Relaxed structures: PbS

Biaxial strain was applied to PbS in the (111) plane. Positive strain is tensile. The atoms and the rest of the lattice relaxed, so that the only stress is the imposed one.

PbS (Fm-3m), relaxed in r2SCAN0 (VASP):
{"group": "Fm-3m", "cell": {"a": 5.956}, "sites": [["Pb", "4a", 0, 0, 0], ["S", "4b", 0, 0, 0.5]]}

PbS (Fm-3m), -2% biaxial strain in the (111) plane, relaxed in PBEsol (our DFT code):
{"group": "R-3m", "cell": {"a": 4.09, "c": 10.447}, "sites": [["Pb", "3a", 0, 0, 0], ["S", "3b", 0, 0, 0.5]]}

PbS (Fm-3m), -2% biaxial strain in the (111) plane, relaxed in LDA (VASP):
{"group": "R-3m", "cell": {"a": 4.055, "c": 10.357}, "sites": [["Pb", "3a", 0, 0, 0], ["S", "3b", 0, 0, 0.5]]}

PbS (Fm-3m), -2% biaxial strain in the (111) plane, relaxed in r2SCAN (our DFT code):
{"group": "R-3m", "cell": {"a": 4.14, "c": 10.561}, "sites": [["Pb", "3a", 0, 0, 0], ["S", "3b", 0, 0, 0.5]]}

PbS (Fm-3m), -2% biaxial strain in the (111) plane, relaxed in r2SCAN0 (VASP):
{"group": "R-3m", "cell": {"a": 4.128, "c": 10.509}, "sites": [["Pb", "3a", 0, 0, 0], ["S", "3b", 0, 0, 0.5]]}

PbS (Fm-3m), -2% biaxial strain in the (111) plane, relaxed in WC (SIESTA):
{"group": "R-3m", "cell": {"a": 4.106, "c": 10.49}, "sites": [["Pb", "3a", 0, 0, 0], ["S", "3b", 0, 0, 0.5]]}

PbS (Fm-3m), -1% biaxial strain in the (111) plane, relaxed in PBEsol (our DFT code):
{"group": "R-3m", "cell": {"a": 4.132, "c": 10.335}, "sites": [["Pb", "3a", 0, 0, 0], ["S", "3b", 0, 0, 0.5]]}

PbS (Fm-3m), -1% biaxial strain in the (111) plane, relaxed in LDA (VASP):
{"group": "R-3m", "cell": {"a": 4.096, "c": 10.248}, "sites": [["Pb", "3a", 0, 0, 0], ["S", "3b", 0, 0, 0.5]]}

PbS (Fm-3m), -1% biaxial strain in the (111) plane, relaxed in WC (SIESTA):
{"group": "R-3m", "cell": {"a": 4.148, "c": 10.376}, "sites": [["Pb", "3a", 0, 0, 0], ["S", "3b", 0, 0, 0.5]]}

PbS (Fm-3m), +1% biaxial strain in the (111) plane, relaxed in PBEsol (our DFT code):
{"group": "R-3m", "cell": {"a": 4.216, "c": 10.113}, "sites": [["Pb", "3a", 0, 0, 0], ["S", "3b", 0, 0, 0.5]]}

PbS (Fm-3m), +1% biaxial strain in the (111) plane, relaxed in LDA (VASP):
{"group": "R-3m", "cell": {"a": 4.179, "c": 10.007}, "sites": [["Pb", "3a", 0, 0, 0], ["S", "3b", 0, 0, 0.5]]}

PbS (Fm-3m), +2% biaxial strain in the (111) plane, relaxed in PBEsol (our DFT code):
{"group": "R-3m", "cell": {"a": 4.257, "c": 9.987}, "sites": [["Pb", "3a", 0, 0, 0], ["S", "3b", 0, 0, 0.5]]}

PbS (Fm-3m), +2% biaxial strain in the (111) plane, relaxed in LDA (VASP):
{"group": "R-3m", "cell": {"a": 4.221, "c": 9.892}, "sites": [["Pb", "3a", 0, 0, 0], ["S", "3b", 0, 0, 0.5]]}

PbS (Fm-3m), +2% biaxial strain in the (111) plane, relaxed in r2SCAN (our DFT code):
{"group": "R-3m", "cell": {"a": 4.309, "c": 10.132}, "sites": [["Pb", "3a", 0, 0, 0], ["S", "3b", 0, 0, 0.5]]}

PbS (Fm-3m), +2% biaxial strain in the (111) plane, relaxed in r2SCAN0 (VASP):
{"group": "R-3m", "cell": {"a": 4.296, "c": 10.098}, "sites": [["Pb", "3a", 0, 0, 0], ["S", "3b", 0, 0, 0.5]]}

PbS (Fm-3m), +2% biaxial strain in the (111) plane, relaxed in WC (SIESTA):
{"group": "R-3m", "cell": {"a": 4.274, "c": 10.048}, "sites": [["Pb", "3a", 0, 0, 0], ["S", "3b", 0, 0, 0.5]]}

PbS (Fm-3m), +2% biaxial strain in the (111) plane, other dimensions held, relaxed in PBEsol (our DFT code):
{"group": "R-3m", "cell": {"a": 4.257, "c": 10.224}, "sites": [["Pb", "3a", 0, 0, 0], ["S", "3b", 0, 0, 0.5]]}

PbS (Fm-3m), +2% biaxial strain in the (111) plane, other dimensions held, relaxed in LDA (VASP):
{"group": "R-3m", "cell": {"a": 4.221, "c": 10.136}, "sites": [["Pb", "3a", 0, 0, 0], ["S", "3b", 0, 0, 0.5]]}

PbS (Fm-3m), +2% biaxial strain in the (111) plane, other dimensions held, relaxed in r2SCAN (our DFT code):
{"group": "R-3m", "cell": {"a": 4.309, "c": 10.348}, "sites": [["Pb", "3a", 0, 0, 0], ["S", "3b", 0, 0, 0.5]]}

PbS (Fm-3m), +2% biaxial strain in the (111) plane, other dimensions held, relaxed in r2SCAN0 (VASP):
{"group": "R-3m", "cell": {"a": 4.296, "c": 10.317}, "sites": [["Pb", "3a", 0, 0, 0], ["S", "3b", 0, 0, 0.5]]}

PbS (Fm-3m), +2% biaxial strain in the (111) plane, other dimensions held, relaxed in WC (SIESTA):
{"group": "R-3m", "cell": {"a": 4.274, "c": 10.264}, "sites": [["Pb", "3a", 0, 0, 0], ["S", "3b", 0, 0, 0.5]]}
